Relaxed structures: Mn3Fe2Co2

Films of Mn3Fe2Co2 were cut with (0001) or (10-11) faces. Each has the bulk's composition, and bare surfaces. Indices refer to the conventional cell of the ordered crystal (R-3m). The in-plane lattice was held at the bulk's, and all atoms relaxed.

Mn3Fe2Co2 (R-3m), relaxed in r2SCAN:
{"group": "R-3m", "cell": {"a": 2.425, "c": 41.755}, "sites": [["Co", "6c", 0, 0, 0.3576], ["Fe", "6c", 0, 0, 0.2144], ["Mn", "3b", 0, 0, 0.5], ["Mn", "6c", 0, 0, 0.0714]]}

The (0001) surface of Mn3Fe2Co2 (R-3m), 13.9 Å film, relaxed in PBEsol:
7
Lattice="2.4207 0 0 -1.2104 2.0964 0 0 0 24.859" pbc="T T F"
Co 0 1.398 6.559
Mn 0 0 8.459
Fe 1.21 0.699 10.447
Mn 0 1.398 12.429
Fe 0 0 14.412
Mn 1.21 0.699 16.4
Co 0 1.398 18.3

The (0001) surface of Mn3Fe2Co2 (R-3m), 13.9 Å film, relaxed in r2SCAN:
7
Lattice="2.4256 0 0 -1.2128 2.1006 0 0 0 24.859" pbc="T T F"
Co 0 1.4 6.539
Mn 0 0 8.446
Fe 1.213 0.7 10.443
Mn 0 1.4 12.429
Fe 0 0 14.416
Mn 1.213 0.7 16.413
Co 0 1.4 18.32

The (10-11) surface of Mn3Fe2Co2 (R-3m), 10.5 Å film, spin-polarized, relaxed in PBEsol (doubtful):
35
Lattice="13.947 -0.0009 0 -0.2099 2.4116 0 0 0 23.1678" pbc="T T F"
Mn 2.944 0.256 6.464
Fe 8.876 0.773 6.83
Co 0.825 1.287 7.078
Mn 6.76 1.803 7.382
Co 12.706 2.321 7.687
Fe 4.892 0.426 7.957
Mn 10.8 0.94 8.234
Mn 2.764 1.456 8.553
Fe 8.676 1.97 8.862
Co 0.855 0.074 9.149
Mn 6.78 0.59 9.447
Co 12.69 1.105 9.775
Fe 4.644 1.619 10.045
Mn 10.579 2.136 10.334
Mn 2.735 0.238 10.681
Fe 8.683 0.756 10.982
Co 0.648 1.271 11.291
Mn 6.554 1.785 11.584
Co 12.46 2.299 11.877
Fe 4.634 0.403 12.185
Mn 10.583 0.921 12.487
Mn 2.528 1.435 12.834
Fe 8.464 1.952 13.123
Co 0.628 0.055 13.393
Mn 6.538 0.569 13.721
Co 12.462 1.085 14.019
Fe 4.432 1.601 14.306
Mn 10.344 2.115 14.614
Mn 2.518 0.219 14.934
Fe 8.426 0.733 15.211
Co 0.402 1.25 15.481
Mn 6.348 1.768 15.786
Co 12.282 2.284 16.09
Fe 4.442 0.387 16.338
Mn 10.374 0.903 16.704
